Mg4ZnO5 (R3m)

This crystal was derived from Cd4ZnS5 (R3m) by replacing Cd by Mg, then replacing S by O.

The geometry is from HSE06 (our DFT code, 420 eV cutoff) under symmetry constraints. Values from r2SCAN (our DFT code) and the machine-learned potential SevenNet-l3i5 follow a separate relaxation.

Computing times, on virtual CPUs of a shared AMD EPYC server
Method | k-points | One run
HSE06 (our DFT code) | 5×5×5 | 86 s on 2 CPUs
r2SCAN (our DFT code) | 9×9×9 | 97 s on 1 CPU
r2SCAN+D4 (our DFT code) | 9×9×9 | 83 s on 1 CPU
DD-RSH-CAM (VASP) | 5×5×5 | not given
SevenNet-l3i5 | n/a | under 1 s on 1 CPU
One run is the wall time to compute the 10-atom cell from scratch, at fixed geometry with those k-points, plus any analysis of its bands, orbitals and charges, which differs between methods. One run of DD-RSH-CAM (VASP) leaves out the run for its permittivity. Semilocal runs correct the energies, forces and stresses of HSE06 (our DFT code) for a coarse k-mesh, and a single run's time leaves them out.

The HSE06 k-mesh is coarse, which can put its gap about 0.05 eV off.

{"space_group": "R3m (No. 160, hexagonal axes)", "abc_angstrom": [3.229, 3.229, 39.469], "angles": [90, 90, 120], "sites": [["O", "3a", 0, 0, 0.9512], ["O", "3a", 0, 0, 0.7513], ["O", "3a", 0, 0, 0.5513], ["O", "3a", 0, 0, 0.3513], ["O", "3a", 0, 0, 0.1506], ["Zn", "3a", 0, 0, 0.2007], ["Mg", "3a", 0, 0, 0.0013], ["Mg", "3a", 0, 0, 0.8014], ["Mg", "3a", 0, 0, 0.6013], ["Mg", "3a", 0, 0, 0.4014]]}

Mg has 4 O at 1.97 to 1.98 Å; Zn has 4 O at 1.98 to 1.99 Å.

At 0 K, HSE06 finds no imaginary vibration at the zone centre.

Band gap (eV): HSE06 gives 3.85, r2SCAN gives 2.70
Formation energy (eV/atom): HSE06 gives −2.444, r2SCAN gives −2.586, SevenNet-l3i5 gives −2.365
Volume per atom (Å³): HSE06 gives 11.88, r2SCAN gives 11.86, SevenNet-l3i5 gives 12.32
Bulk modulus (GPa): SevenNet-l3i5 gives 118
Harmonic-mean electron mass (m_e): r2SCAN gives 0.352
Harmonic-mean hole mass (m_e): r2SCAN gives 1.10

In HSE06 the gap is direct. The hybrid DD-RSH-CAM in the program VASP disagrees on the band gap, giving 6.29 eV. Local-orbital PBEsol in the program CP2K has no result, as it failed a test of convergence.